Relaxed structures: RuAl

In strained RuAl, one Al atom in 16 was replaced by Ga, Ge or Sn. All runs used one cell of 32 atoms, in which the atoms and the lattice normal to the strained plane relaxed.

RuAl (R-3m), under -1.5% of biaxial strain in the (111) plane, relaxed in PBEsol (Quantum ESPRESSO):
{"group": "R-3m", "cell": {"a": 4.145, "c": 5.208}, "sites": [["Al", "3a", 0, 0, 0], ["Ru", "3b", 0, 0, 0.5]]}

Ga substituting for Al in RuAl (R-3m), under -1.5% of biaxial strain in the (111) plane, 1 in 16, relaxed in PBEsol (Quantum ESPRESSO):
{"group": "R-3m", "cell": {"a": 8.291, "c": 20.84}, "sites": [["Al", "3b", 0, 0, 0.5], ["Al", "6c", 0, 0, 0.25], ["Al", "9d", 0, 0.5, 0.5], ["Al", "9e", 0, 0.5, 0], ["Al", "18h", 0.002, 0.501, 0.2494], ["Ga", "3a", 0, 0, 0], ["Ru", "6c", 0, 0, 0.1247], ["Ru", "6c", 0, 0, 0.3747], ["Ru", "18h", 0.0007, 0.5004, 0.8751], ["Ru", "18h", 0.0009, 0.5004, 0.6251]]}

Ge substituting for Al in RuAl (R-3m), under -1.5% of biaxial strain in the (111) plane, 1 in 16, relaxed in PBEsol (Quantum ESPRESSO):
{"group": "R-3m", "cell": {"a": 8.291, "c": 20.837}, "sites": [["Al", "3b", 0, 0, 0.5], ["Al", "6c", 0, 0, 0.2502], ["Al", "9d", 0, 0.5, 0.5], ["Al", "9e", 0, 0.5, 0], ["Al", "18h", 0.0042, 0.5021, 0.2488], ["Ge", "3a", 0, 0, 0], ["Ru", "6c", 0, 0, 0.1239], ["Ru", "6c", 0, 0, 0.3744], ["Ru", "18h", 0.0016, 0.5008, 0.8752], ["Ru", "18h", 0.0036, 0.5018, 0.6254]]}

Sn substituting for Al in RuAl (R-3m), under -1.5% of biaxial strain in the (111) plane, 1 in 16, relaxed in PBEsol (Quantum ESPRESSO):
{"group": "R-3m", "cell": {"a": 8.291, "c": 21.026}, "sites": [["Al", "3b", 0, 0, 0.5], ["Al", "6c", 0, 0, 0.2493], ["Al", "9d", 0, 0.5, 0.5], ["Al", "9e", 0, 0.5, 0], ["Al", "18h", 0.0035, 0.5018, 0.249], ["Ru", "6c", 0, 0, 0.1263], ["Ru", "6c", 0, 0, 0.3748], ["Ru", "18h", 0.0002, 0.5001, 0.875], ["Ru", "18h", 0.0055, 0.5027, 0.3759], ["Sn", "3a", 0, 0, 0]]}
